Computed properties of Ga3BP3Sb (Pmm2)

Ga3BP3Sb was modelled from Ga3AlAs3Sb (Pmm2; itself made from GaAs by substitution) by replacing As by P, then replacing Al by B.

Method
The DFT code relaxed the cell in LDA, with the DFT code's soft PAW datasets, plane waves to 420 eV, Gaussian smearing of 0.1 eV. A copy was also relaxed with the machine-learned potential PET-OMAD-S and r2SCAN.

Computing times, on virtual CPUs of a shared Intel Xeon (Granite Rapids) server
Method | k-points | One run
LDA | 9×9×3 | 2.3 min on 1 CPU
r2SCAN | 9×9×3 | 68 s on 1 CPU
PET-OMAD-S | n/a | under 1 s on 1 CPU
One run is the wall time to compute the 8-atom cell from scratch, at fixed geometry with those k-points, plus any analysis of its bands, orbitals and charges, which differs between methods.

The density of states is a broadened average over interpolated bands, and can be 20% or more from the value at the Fermi level itself. The orbitals' densities at the program's own Fermi level add up to more than the LDA density of states. Two such values in three are over 10% too low, and some by half. The formation energy's elemental references include orthorhombic P.

Structure
The crystal is orthorhombic (Pmm2). Its primitive cell in JSON:
{"lattice_angstrom": [[3.7214, 0.0, 0.0], [0.0, 3.7716, 0.0], [0.0, 0.0, 10.8401]], "species": ["B", "Ga", "Ga", "Ga", "P", "P", "P", "Sb"], "fractional": [[0.0, 0.0, 0.0202], [0.5, 0.5, 0.7436], [0.0, 0.0, 0.4922], [0.5, 0.5, 0.2402], [0.5, 0.0, 0.6203], [0.0, 0.5, 0.3674], [0.5, 0.0, 0.1137], [0.0, 0.5, 0.9024]]}

Properties
Property | LDA | PET-OMAD-S | r2SCAN
Formation energy (eV/atom) | −0.139 | −0.151 | −0.222
Volume per atom (Å³) | 19.02 | 19.40 | 19.75
Bulk modulus (GPa) | n/a | 84 | n/a
Density of states at E_F (states/eV per atom) | 0.06 | n/a | 0.03
Highest phonon at Γ (cm⁻¹) | 574 | 576 | n/a

It has no band gap in LDA.

Stability
At 0 K, LDA finds no imaginary vibration at the zone centre.